Computed properties of Li2RbPSe3S (Cm)

Li2RbPSe3S was derived from Na2TlPS4 (I-42m) by replacing Tl by Rb, then replacing Na by Li, then replacing 75% of the S by Se in an ordered pattern.

We optimised the atoms and lattice with plane-wave r2SCAN in our DFT code, keeping the symmetry. We then ran the hybrid HSE06 (VASP) on the result. For comparison we relaxed it with PBEsol (our DFT code).

Computing times, on virtual CPUs of a shared AMD EPYC server
Method | k-points | One run
r2SCAN (our DFT code) | 5×5×5 | 1.8 min on 1 CPU
PBEsol (our DFT code) | 5×5×5 | 65 s on 1 CPU
r2SCAN+D4 (our DFT code) | 5×5×5 | 47 s on 1 CPU
TASK (VASP) | 5×5×5 | not given
HSE06 (VASP) | 3×3×3 | not given
One run is the wall time to compute the 8-atom cell from scratch, at fixed geometry with those k-points, plus any analysis of its bands, orbitals and charges, which differs between methods.

The formation energy's elemental references include orthorhombic P and the S8 molecule.

data_Li2RbPSe3S
_symmetry_space_group_name_H-M 'Cm'
_symmetry_Int_Tables_number 8
_cell_length_a 8.576
_cell_length_b 9.758
_cell_length_c 6.348
_cell_angle_alpha 90
_cell_angle_beta 130.76
_cell_angle_gamma 90
loop_
_atom_site_label
_atom_site_fract_x
_atom_site_fract_y
_atom_site_fract_z
Li1 0.4926 0.2424 0.5001
P1 0.4991 0 0.9873
Se1 0.3509 0.1855 0.9888
Se2 0.8272 0 0.3701
S1 0.4737 0 0.643
Rb1 0.0131 0 0.0217

Rb has 2 S at 3.29 to 3.56 and 6 Se at 3.32 to 3.54 Å; Li has 1 S at 2.58 and 3 Se at 2.67 to 2.74 Å; P has 1 S at 2.05 and 3 Se at 2.21 to 2.22 Å.

Property | r2SCAN | HSE06 | PBEsol
Band gap (eV) | 2.04 | 2.69 | 1.51
Formation energy (eV/atom) | −1.004 | n/a | −0.852
Volume per atom (Å³) | 25.15 | n/a | 24.28
Mean static permittivity | 7.4 | n/a | 7.9
Bulk modulus (GPa) | n/a | n/a | 26
Harmonic-mean electron mass (m_e) | 0.618 | n/a | 0.571

In r2SCAN the gap is direct; the valence edge is mainly Se p; the conduction edge is mainly Se p and P s.

At 0 K, r2SCAN finds no imaginary vibration at the zone centre.